Relaxed structures: BiNbO4

In BiNbO4, one Nb atom in 4 (site 1 of 2) was replaced by Ru or Ir. All runs used one cell of 24 atoms, in which the atoms and the lattice relaxed.

BiNbO4 (P-1), relaxed in BEEF-vdW (VASP):
{"group": "P-1", "cell": {"a": 5.59, "b": 7.761, "c": 8.098, "alpha": 101.81, "beta": 90.19, "gamma": 92.5}, "sites": [["Bi", "2i", 0.2161, 0.163, 0.8714], ["Bi", "2i", 0.2642, 0.123, 0.3728], ["Nb", "2i", 0.2546, 0.6713, 0.8247], ["Nb", "2i", 0.2757, 0.6541, 0.3247], ["O", "2i", 0.0349, 0.8407, 0.3558], ["O", "2i", 0.0571, 0.8907, 0.8197], ["O", "2i", 0.0624, 0.4563, 0.2849], ["O", "2i", 0.191, 0.6702, 0.0463], ["O", "2i", 0.3473, 0.6762, 0.5498], ["O", "2i", 0.4233, 0.4483, 0.7761], ["O", "2i", 0.464, 0.1764, 0.1392], ["O", "2i", 0.4986, 0.1056, 0.6789]]}

BiNbO4 (P-1), relaxed in r2SCAN+D3(BJ) (our DFT code):
{"group": "P-1", "cell": {"a": 5.527, "b": 7.617, "c": 7.912, "alpha": 102.26, "beta": 90.21, "gamma": 92.85}, "sites": [["Bi", "2i", 0.2167, 0.1691, 0.8763], ["Bi", "2i", 0.2645, 0.1226, 0.3748], ["Nb", "2i", 0.2548, 0.6762, 0.8214], ["Nb", "2i", 0.2769, 0.6548, 0.3209], ["O", "2i", 0.0387, 0.8442, 0.3557], ["O", "2i", 0.0579, 0.8951, 0.8247], ["O", "2i", 0.0644, 0.4509, 0.2841], ["O", "2i", 0.199, 0.6696, 0.0499], ["O", "2i", 0.3461, 0.6803, 0.5542], ["O", "2i", 0.4191, 0.4475, 0.7725], ["O", "2i", 0.4601, 0.1685, 0.1365], ["O", "2i", 0.4928, 0.1038, 0.6772]]}

BiNbO4 (P-1), relaxed in B3LYP (our DFT code):
{"group": "P-1", "cell": {"a": 5.591, "b": 7.762, "c": 8.114, "alpha": 101.76, "beta": 90.32, "gamma": 92.72}, "sites": [["Bi", "2i", 0.217, 0.1589, 0.8669], ["Bi", "2i", 0.2661, 0.1207, 0.3652], ["Nb", "2i", 0.255, 0.6695, 0.8217], ["Nb", "2i", 0.2757, 0.6557, 0.3218], ["O", "2i", 0.0369, 0.8421, 0.3461], ["O", "2i", 0.0589, 0.4596, 0.2797], ["O", "2i", 0.0597, 0.8903, 0.8181], ["O", "2i", 0.202, 0.67, 0.0423], ["O", "2i", 0.3379, 0.6788, 0.5466], ["O", "2i", 0.4263, 0.4502, 0.771], ["O", "2i", 0.4624, 0.1764, 0.1453], ["O", "2i", 0.4991, 0.8941, 0.3172]]}

BiNbO4 (P-1), relaxed in LDA (SIESTA):
{"group": "P-1", "cell": {"a": 5.511, "b": 7.601, "c": 7.716, "alpha": 78.26, "beta": 89.92, "gamma": 87.38}, "sites": [["Bi", "2i", 0.211, 0.8312, 0.891], ["Bi", "2i", 0.2647, 0.8734, 0.3901], ["Nb", "2i", 0.2509, 0.3274, 0.8137], ["Nb", "2i", 0.2776, 0.346, 0.3131], ["O", "2i", 0.0398, 0.1557, 0.3655], ["O", "2i", 0.046, 0.1104, 0.8292], ["O", "2i", 0.0685, 0.5527, 0.2902], ["O", "2i", 0.1844, 0.335, 0.0537], ["O", "2i", 0.352, 0.3271, 0.5561], ["O", "2i", 0.4156, 0.5559, 0.7829], ["O", "2i", 0.4716, 0.8328, 0.1312], ["O", "2i", 0.4904, 0.8915, 0.6726]]}

Ru substituting for Nb (site 1 of 2) in BiNbO4 (P-1), 1 in 4, spin-polarized, relaxed in HSE06 (our DFT code):
24
Lattice="5.5282 -0.2752 0.0503 -0.0052 7.6213 -0.0102 0.0055 1.715 7.6696" pbc="T T T"
O 4.386 2.34 0.399
Bi 1.177 1.434 0.96
O 2.966 6.398 1.083
O 0.336 7.074 1.34
Ru 1.415 5.435 1.45
O 2.356 3.746 1.723
O 5.239 4.316 2.141
Nb 3.988 3.008 2.435
O 2.713 1.228 2.492
O 5.286 1.479 2.735
Bi 4.061 7.177 2.931
O 1.836 5.852 3.427
O 3.654 3.209 4.249
Bi 1.49 1.906 4.803
O 0.229 7.542 4.974
Nb 1.54 6.083 5.227
O 2.824 7.834 5.195
O 0.347 4.704 5.55
O 3.188 5.361 5.948
Nb 4.111 3.647 6.306
O 5.205 1.953 6.371
O 2.541 2.63 6.616
Bi 4.376 7.611 6.793
O 1.082 6.767 7.368

Ru substituting for Nb (site 1 of 2) in BiNbO4 (P-1), 1 in 4, spin-polarized, relaxed in PBEsol (our DFT code):
24
Lattice="5.5218 -0.2776 0.045 -0.0081 7.6237 -0.0417 -0.0027 1.684 7.5274" pbc="T T T"
O 4.446 2.356 0.407
Bi 1.147 1.439 0.858
O 2.957 6.385 0.997
O 0.316 7.053 1.257
Ru 1.408 5.438 1.427
O 2.326 3.722 1.625
O 5.229 4.342 2.108
Nb 3.977 3.001 2.338
O 2.684 1.242 2.449
O 5.268 1.496 2.767
Bi 4.031 7.18 2.951
O 1.864 5.826 3.327
O 3.576 3.232 4.182
Bi 1.467 1.88 4.628
O 0.215 7.507 4.775
O 2.848 7.806 5.03
Nb 1.529 6.062 5.183
O 0.363 4.616 5.381
O 3.213 5.374 5.879
Nb 4.102 3.6 6.136
O 5.209 1.93 6.265
O 2.533 2.603 6.546
Bi 4.397 7.56 6.719
O 1.027 6.71 7.136

Ru substituting for Nb (site 1 of 2) in BiNbO4 (P-1), 1 in 4, spin-polarized, relaxed in r2SCAN (our DFT code):
24
Lattice="5.5443 -0.2759 0.0509 -0.0056 7.6333 -0.0052 0.007 1.7226 7.6258" pbc="T T T"
O 4.42 2.346 0.416
Bi 1.18 1.446 0.918
O 2.982 6.422 1.058
O 0.337 7.091 1.321
Ru 1.426 5.457 1.449
O 2.357 3.75 1.691
O 5.255 4.349 2.143
Nb 4.004 3.019 2.411
O 2.706 1.239 2.489
O 5.298 1.494 2.765
Bi 4.068 7.199 2.976
O 1.864 5.859 3.403
O 3.634 3.231 4.242
Bi 1.484 1.906 4.739
O 0.226 7.552 4.907
O 2.854 7.849 5.147
Nb 1.54 6.091 5.231
O 0.355 4.68 5.502
O 3.208 5.381 5.942
O 5.22 1.949 6.348
Nb 4.119 3.637 6.261
O 2.541 2.625 6.612
Bi 4.398 7.607 6.802
O 1.071 6.78 7.285

Ru substituting for Nb (site 1 of 2) in BiNbO4 (P-1), 1 in 4, spin-polarized, relaxed in BEEF-vdW (VASP):
24
Lattice="5.5932 -0.2629 0.0431 0.0178 7.7395 -0.0348 -0.0012 1.717 7.7636" pbc="T T T"
O 4.517 2.395 0.395
Bi 1.196 1.467 0.953
O 3.015 6.468 1.042
O 0.346 7.178 1.338
Ru 1.438 5.502 1.441
O 2.378 3.76 1.681
O 5.283 4.415 2.186
O 2.755 1.257 2.525
Nb 4.04 3.075 2.479
O 5.367 1.552 2.818
Bi 4.139 7.288 2.98
O 1.927 5.901 3.449
O 3.654 3.303 4.288
Bi 1.488 1.921 4.822
O 0.239 7.608 4.959
O 2.873 7.935 5.219
Nb 1.569 6.14 5.258
O 0.364 4.749 5.563
O 3.235 5.453 6.054
O 5.267 1.992 6.416
Nb 4.163 3.708 6.392
O 2.583 2.699 6.717
Bi 4.445 7.721 6.87
O 1.037 6.838 7.419

Ru substituting for Nb (site 1 of 2) in BiNbO4 (P-1), 1 in 4, spin-polarized, relaxed in r2SCAN+D3(BJ) (our DFT code):
24
Lattice="5.5293 -0.2747 0.0512 -0.0057 7.5968 -0.0042 0.0078 1.7154 7.583" pbc="T T T"
O 4.419 2.343 0.42
Bi 1.179 1.454 0.898
O 2.975 6.393 1.043
O 0.336 7.064 1.308
Ru 1.421 5.438 1.444
O 2.34 3.725 1.677
O 5.233 4.347 2.141
Nb 3.993 3.005 2.395
O 2.696 1.233 2.477
O 5.284 1.495 2.77
Bi 4.06 7.159 2.977
O 1.868 5.831 3.38
O 3.609 3.226 4.225
Bi 1.474 1.903 4.697
O 0.223 7.512 4.864
O 2.852 7.816 5.114
Nb 1.537 6.063 5.214
O 0.365 4.636 5.46
O 3.212 5.365 5.916
Nb 4.111 3.61 6.221
O 5.208 1.933 6.317
O 2.534 2.608 6.59
Bi 4.384 7.556 6.779
O 1.065 6.739 7.233

Ru substituting for Nb (site 1 of 2) in BiNbO4 (P-1), 1 in 4, spin-polarized, relaxed in B3LYP (our DFT code):
24
Lattice="5.5831 -0.2712 0.0496 0.0057 7.7258 -0.0364 0.0047 1.7123 7.7903" pbc="T T T"
O 4.453 2.387 0.373
Bi 1.202 1.435 1.002
O 3.002 6.455 1.086
O 0.35 7.162 1.363
Ru 1.432 5.48 1.46
O 2.388 3.781 1.739
O 5.292 4.366 2.174
O 2.774 1.239 2.503
Nb 4.035 3.047 2.477
O 5.353 1.511 2.757
Bi 4.129 7.264 2.905
O 1.869 5.911 3.477
O 3.698 3.254 4.288
Bi 1.496 1.922 4.913
O 0.23 7.611 5.045
Nb 1.557 6.147 5.271
O 2.824 7.921 5.289
O 0.345 4.769 5.615
O 3.207 5.415 6.03
O 5.252 1.977 6.438
Nb 4.159 3.717 6.4
O 2.579 2.682 6.697
Bi 4.412 7.729 6.844
O 1.084 6.822 7.499

Ru substituting for Nb (site 1 of 2) in BiNbO4 (P-1), 1 in 4, spin-polarized, relaxed in LDA (SIESTA):
24
Lattice="5.5137 -0.2631 0.0434 0.0088 7.5623 -0.0469 -0.0008 1.6646 7.4611" pbc="T T T"
O 4.479 2.393 0.4
Bi 1.153 1.44 0.791
O 2.926 6.346 0.974
O 0.295 6.978 1.229
Ru 1.393 5.384 1.437
O 2.303 3.673 1.602
O 5.215 4.348 2.115
Nb 3.976 2.966 2.286
O 2.7 1.251 2.434
O 5.276 1.505 2.765
Bi 4.053 7.075 2.948
O 1.874 5.769 3.293
O 3.569 3.245 4.144
Bi 1.448 1.907 4.534
O 0.216 7.438 4.708
O 2.839 7.731 4.978
Nb 1.535 6.029 5.172
O 0.399 4.53 5.303
O 3.242 5.357 5.84
Nb 4.123 3.589 6.04
O 5.25 1.939 6.233
O 2.588 2.564 6.504
Bi 4.386 7.504 6.695
O 1.022 6.605 7.066

Ir substituting for Nb (site 1 of 2) in BiNbO4 (P-1), 1 in 4, spin-polarized, relaxed in HSE06 (our DFT code):
24
Lattice="5.5416 -0.2764 0.0441 -0.004 7.6853 -0.0052 -0.0013 1.7334 7.6052" pbc="T T T"
O 4.426 2.33 0.398
Bi 1.135 1.407 0.905
O 2.895 6.434 1.119
O 0.275 7.112 1.233
Ir 1.41 5.495 1.494
O 2.386 3.783 1.702
O 5.278 4.317 2.08
Nb 3.985 3.022 2.356
O 2.709 1.262 2.453
O 5.297 1.473 2.745
Bi 4.071 7.336 3.126
O 1.767 5.878 3.433
O 3.68 3.211 4.204
Bi 1.543 1.919 4.7
O 0.175 7.643 4.894
O 2.849 7.887 5.036
Nb 1.528 6.145 5.257
O 0.316 4.77 5.505
O 3.152 5.363 5.916
Nb 4.112 3.667 6.22
O 5.279 2.009 6.332
O 2.577 2.612 6.568
Bi 4.583 7.723 6.852
O 1.01 6.907 7.203

Ir substituting for Nb (site 1 of 2) in BiNbO4 (P-1), 1 in 4, spin-polarized, relaxed in PBEsol (our DFT code) (doubtful):
24
Lattice="5.5203 -0.2914 0.0502 -0.0261 7.6511 -0.0412 0.0011 1.6899 7.5081" pbc="T T T"
O 4.454 2.344 0.405
Bi 1.127 1.428 0.826
O 2.94 6.403 1.003
O 0.274 7.059 1.23
Ir 1.392 5.455 1.463
O 2.328 3.738 1.632
O 5.242 4.315 2.1
Nb 3.967 2.978 2.302
O 2.681 1.245 2.426
O 5.264 1.479 2.778
Bi 4.009 7.224 2.997
O 1.842 5.851 3.343
O 3.586 3.218 4.17
Bi 1.466 1.885 4.609
O 0.185 7.542 4.754
O 2.841 7.831 5.003
Nb 1.512 6.099 5.218
O 0.359 4.625 5.365
O 3.207 5.378 5.87
Nb 4.095 3.617 6.089
O 5.217 1.934 6.26
O 2.534 2.603 6.536
Bi 4.417 7.6 6.731
O 1.003 6.745 7.096

Ir substituting for Nb (site 1 of 2) in BiNbO4 (P-1), 1 in 4, spin-polarized, relaxed in r2SCAN (our DFT code):
24
Lattice="5.5437 -0.2778 0.0491 -0.0064 7.6766 -0.0097 0.0049 1.7269 7.6015" pbc="T T T"
O 4.452 2.334 0.412
Bi 1.151 1.421 0.881
O 2.916 6.447 1.086
O 0.269 7.116 1.244
Ir 1.411 5.491 1.489
O 2.37 3.764 1.68
O 5.278 4.337 2.105
Nb 3.989 3.013 2.361
O 2.71 1.256 2.46
O 5.301 1.482 2.778
Bi 4.082 7.296 3.095
O 1.806 5.872 3.42
O 3.656 3.231 4.216
Bi 1.515 1.916 4.691
O 0.175 7.611 4.871
O 2.857 7.882 5.056
Nb 1.537 6.135 5.262
O 0.348 4.714 5.484
O 3.192 5.385 5.935
Nb 4.122 3.658 6.212
O 5.267 1.98 6.326
O 2.568 2.612 6.59
Bi 4.525 7.687 6.842
O 1.009 6.869 7.196

Ir substituting for Nb (site 1 of 2) in BiNbO4 (P-1), 1 in 4, spin-polarized, relaxed in BEEF-vdW (VASP):
24
Lattice="5.5966 -0.266 0.0422 0.0158 7.7882 -0.0375 -0.002 1.7247 7.7145" pbc="T T T"
O 4.546 2.391 0.393
Bi 1.173 1.445 0.912
O 2.97 6.508 1.064
O 0.285 7.207 1.264
Ir 1.427 5.54 1.481
O 2.39 3.766 1.644
O 5.315 4.405 2.143
Nb 4.029 3.078 2.429
O 2.754 1.283 2.496
O 5.362 1.542 2.82
Bi 4.143 7.393 3.088
O 1.878 5.922 3.454
O 3.673 3.319 4.249
Bi 1.513 1.915 4.758
O 0.204 7.679 4.904
O 2.895 7.972 5.116
Nb 1.563 6.183 5.29
O 0.354 4.786 5.527
O 3.222 5.458 6.027
Nb 4.166 3.725 6.331
O 5.306 2.021 6.377
O 2.607 2.689 6.679
Bi 4.558 7.802 6.892
O 0.992 6.934 7.29

Ir substituting for Nb (site 1 of 2) in BiNbO4 (P-1), 1 in 4, spin-polarized, relaxed in r2SCAN+D3(BJ) (our DFT code):
24
Lattice="5.524 -0.2765 0.0512 -0.0067 7.6318 -0.0117 0.0077 1.7148 7.5728" pbc="T T T"
O 4.447 2.331 0.416
Bi 1.155 1.429 0.866
O 2.911 6.41 1.068
O 0.266 7.083 1.242
Ir 1.403 5.459 1.483
O 2.346 3.728 1.668
O 5.249 4.33 2.111
Nb 3.974 2.993 2.357
O 2.702 1.242 2.451
O 5.283 1.481 2.784
Bi 4.076 7.235 3.074
O 1.816 5.838 3.402
O 3.627 3.224 4.208
Bi 1.499 1.913 4.669
O 0.173 7.556 4.841
O 2.849 7.841 5.044
Nb 1.537 6.101 5.246
O 0.366 4.658 5.45
O 3.203 5.37 5.92
Nb 4.116 3.633 6.187
O 5.248 1.958 6.304
O 2.562 2.595 6.578
Bi 4.489 7.624 6.815
O 1.003 6.81 7.166

Ir substituting for Nb (site 1 of 2) in BiNbO4 (P-1), 1 in 4, spin-polarized, relaxed in B3LYP (our DFT code):
24
Lattice="5.5994 -0.2712 0.0422 0.0093 7.8062 -0.0202 -0.0022 1.7458 7.6827" pbc="T T T"
O 4.49 2.375 0.383
Bi 1.156 1.407 0.935
O 2.928 6.515 1.125
O 0.292 7.216 1.251
Ir 1.43 5.568 1.498
O 2.432 3.84 1.696
O 5.342 4.378 2.093
Nb 4.034 3.081 2.379
O 2.754 1.293 2.47
O 5.359 1.506 2.764
Bi 4.136 7.473 3.136
O 1.793 5.947 3.467
O 3.729 3.275 4.224
Bi 1.562 1.928 4.768
O 0.185 7.749 4.929
O 2.878 7.989 5.078
Nb 1.543 6.224 5.293
O 0.305 4.859 5.552
O 3.162 5.421 5.973
Nb 4.161 3.738 6.282
O 5.335 2.045 6.376
O 2.619 2.663 6.621
Bi 4.642 7.867 6.894
O 1.014 7.011 7.269

Ir substituting for Nb (site 1 of 2) in BiNbO4 (P-1), 1 in 4, spin-polarized, relaxed in LDA (SIESTA) (doubtful):
24
Lattice="5.5138 -0.2778 0.0495 -0.0106 7.5848 -0.0459 0.0037 1.6703 7.4531" pbc="T T T"
O 4.479 2.361 0.401
Bi 1.14 1.433 0.774
O 2.921 6.368 0.982
O 0.263 6.984 1.226
Ir 1.377 5.398 1.459
O 2.338 3.72 1.595
O 5.24 4.305 2.108
Nb 3.968 2.941 2.263
O 2.699 1.257 2.424
O 5.283 1.485 2.777
Bi 4.033 7.109 2.973
O 1.853 5.787 3.307
O 3.578 3.236 4.137
Bi 1.438 1.907 4.531
O 0.191 7.462 4.704
O 2.826 7.747 4.969
Nb 1.518 6.056 5.193
O 0.391 4.543 5.305
O 3.232 5.362 5.846
Nb 4.112 3.597 6.012
O 5.245 1.937 6.234
O 2.579 2.566 6.497
Bi 4.375 7.529 6.704
O 1.001 6.636 7.059
